Relaxed structures: ZnWS4

In ZnWS4, a fraction x of the Zn atoms was replaced by Cu. Every composition used one cell of 12 atoms with 2 of these sites, and the atoms and the lattice relaxed.

ZnCuW2S8 (C2), relaxed in rev-vdW-DF2 (VASP):
{"group": "C2", "cell": {"a": 7.499, "b": 16.231, "c": 5.461, "beta": 130.25}, "sites": [["Cu", "2b", 0, 0.6311, 0.5], ["S", "4c", 0.1762, 0.9252, 0.913], ["S", "4c", 0.1914, 0.0781, 0.4281], ["S", "4c", 0.1961, 0.29, 0.4705], ["S", "4c", 0.1972, 0.7078, 0.963], ["W", "2a", 0, 0.8336, 0], ["W", "2b", 0, 0.1645, 0.5], ["Zn", "2a", 0, 0.3684, 0]]}

CuWS4 (C2/c), relaxed in rev-vdW-DF2 (VASP):
{"group": "C2/c", "cell": {"a": 7.531, "b": 15.801, "c": 5.336, "beta": 130.19}, "sites": [["Cu", "4e", 0, 0.3798, 0.25], ["S", "8f", 0.1828, 0.0752, 0.6675], ["S", "8f", 0.1879, 0.2943, 0.7015], ["W", "4e", 0, 0.1666, 0.75]]}
